Relaxed structures: Zr2CoGa

Films of Zr2CoGa were cut with (010), (100) or (110) faces. Each has the bulk's composition, and bare surfaces. Indices refer to the conventional cell of the ordered crystal (P21/m). The in-plane lattice was held at the bulk's, and all atoms relaxed.

Zr2CoGa (P21/m), relaxed in PBEsol:
{"group": "P2_1/m", "cell": {"a": 5.463, "b": 3.767, "c": 7.257, "beta": 110.66}, "sites": [["Co", "2e", 0.3407, 0.25, 0.7073], ["Ga", "2e", 0.3292, 0.25, 0.207], ["Zr", "2e", 0.2102, 0.75, 0.4474], ["Zr", "2e", 0.2243, 0.75, 0.9039]]}

The (010) surface of Zr2CoGa (P21/m), 11.3 Å film, relaxed in r2SCAN:
24
Lattice="7.2694 0.0072 0 -1.9269 5.1517 0 0 0 22.4193" pbc="T T F"
Ga 0.817 1.572 6.271
Zr 2.549 3.914 6.545
Co 4.539 1.776 6.59
Zr -0.861 3.846 6.579
Zr 2.821 1.059 8.224
Co 0.868 3.332 8.187
Zr 6.165 1.139 8.374
Ga 4.466 3.396 8.442
Ga 0.942 1.721 10.232
Zr 2.488 4.123 10.229
Co 4.423 1.718 10.295
Zr -0.802 3.995 10.312
Zr 6.144 1.164 12.107
Co 0.919 3.441 12.125
Zr 2.854 1.036 12.191
Ga 4.401 3.438 12.187
Ga 0.877 1.762 13.978
Zr -0.823 4.02 14.046
Co 4.474 1.827 14.232
Zr 2.522 4.099 14.195
Zr 6.204 1.313 15.84
Co 0.803 3.383 15.83
Zr 2.793 1.245 15.874
Ga 4.525 3.587 16.148

The (010) surface of Zr2CoGa (P21/m), 11.3 Å film, relaxed in PBEsol:
24
Lattice="7.2567 0.0014 0 -1.9275 5.1115 0 0 0 22.4193" pbc="T T F"
Ga 0.8 1.563 6.346
Co 4.532 1.743 6.648
Zr 2.545 3.923 6.622
Zr -0.871 3.836 6.655
Co 0.864 3.307 8.237
Zr 2.802 1.057 8.267
Zr 6.145 1.122 8.426
Ga 4.454 3.372 8.484
Zr 2.48 4.087 10.241
Ga 0.927 1.703 10.256
Co 4.402 1.695 10.302
Zr -0.798 3.972 10.318
Zr 6.127 1.141 12.101
Co 0.927 3.418 12.118
Zr 2.849 1.026 12.178
Ga 4.403 3.41 12.163
Ga 0.875 1.741 13.935
Zr -0.816 3.991 13.993
Co 4.465 1.806 14.182
Zr 2.527 4.056 14.152
Zr 2.784 1.19 15.797
Zr 6.2 1.277 15.764
Co 0.797 3.37 15.771
Ga 4.529 3.55 16.073

The (100) surface of Zr2CoGa (P21/m), 10.2 Å film, relaxed in r2SCAN:
16
Lattice="3.8292 0 0 0 7.2694 0 0 0 21.0737" pbc="T T F"
Zr 2.872 6.055 6.626
Zr 2.872 2.86 6.655
Ga 0.957 0.833 6.886
Co 0.957 4.469 7.309
Co 2.872 0.858 8.572
Ga 2.872 4.475 8.957
Zr 0.957 6.492 9.306
Zr 0.957 2.457 9.394
Zr 2.872 0.949 11.68
Zr 2.872 4.184 11.767
Ga 0.957 6.2 12.117
Co 0.957 2.547 12.502
Co 2.872 6.206 13.765
Ga 2.872 2.573 14.188
Zr 0.957 0.546 14.419
Zr 0.957 4.62 14.447

The (100) surface of Zr2CoGa (P21/m), 10.2 Å film, relaxed in PBEsol:
16
Lattice="3.7673 0 0 0 7.2567 0 0 0 21.0737" pbc="T T F"
Zr 2.825 2.871 6.686
Zr 2.825 6.052 6.661
Ga 0.942 0.841 6.91
Co 0.942 4.467 7.32
Co 2.825 0.872 8.602
Ga 2.825 4.478 8.976
Zr 0.942 6.494 9.325
Zr 0.942 2.462 9.415
Zr 2.825 0.938 11.659
Zr 2.825 4.163 11.749
Ga 0.942 6.178 12.097
Co 0.942 2.527 12.471
Co 2.825 6.189 13.753
Ga 2.825 2.559 14.163
Zr 0.942 0.529 14.388
Zr 0.942 4.605 14.412

The (110) surface of Zr2CoGa (P21/m), 9.1 Å film, relaxed in r2SCAN:
24
Lattice="7.2694 0.0058 0 -1.9269 6.4189 0 0 0 21.6182" pbc="T T F"
Ga 4.518 5.394 6.32
Co 0.832 5.296 6.765
Zr 4.449 0.571 7.6
Zr 1.128 0.608 7.725
Zr -1.07 3.841 7.931
Zr 2.821 3.76 7.927
Co 4.474 5.312 8.958
Ga 0.887 5.336 9.162
Co 2.854 1.428 9.472
Ga 6.359 1.42 9.487
Zr 4.421 3.096 10.644
Zr 1.135 2.978 10.708
Zr -1.128 6.065 10.911
Zr 2.855 5.952 10.974
Ga 2.844 1.209 12.132
Co 6.349 1.201 12.147
Ga -0.88 3.706 12.457
Co 2.803 3.736 12.66
Zr 1.077 5.201 13.687
Zr 4.456 5.288 13.691
Zr 0.806 2.015 13.894
Zr 4.755 2.058 14.018
Co -0.824 3.746 14.853
Ga 2.758 3.654 15.298

The (110) surface of Zr2CoGa (P21/m), 9.1 Å film, relaxed in PBEsol:
24
Lattice="7.2567 0.0011 0 -1.9275 6.3498 0 0 0 21.6182" pbc="T T F"
Ga 4.508 5.374 6.369
Co 0.834 5.263 6.808
Zr 4.44 0.597 7.66
Zr 1.142 0.629 7.763
Zr 2.794 3.726 7.953
Zr -1.058 3.806 7.966
Co 4.451 5.26 8.965
Ga 0.885 5.284 9.196
Co 2.838 1.411 9.509
Ga 6.364 1.41 9.507
Zr 4.41 3.053 10.627
Zr 1.134 2.956 10.708
Zr -1.133 5.988 10.91
Zr 2.848 5.891 10.991
Ga 2.821 1.185 12.111
Co 6.347 1.184 12.11
Ga -0.883 3.659 12.422
Co 2.807 3.685 12.653
Zr 1.059 5.137 13.652
Zr 4.464 5.219 13.665
Zr 0.787 1.964 13.856
Zr 4.746 1.997 13.959
Co -0.832 3.68 14.81
Ga 2.75 3.571 15.249
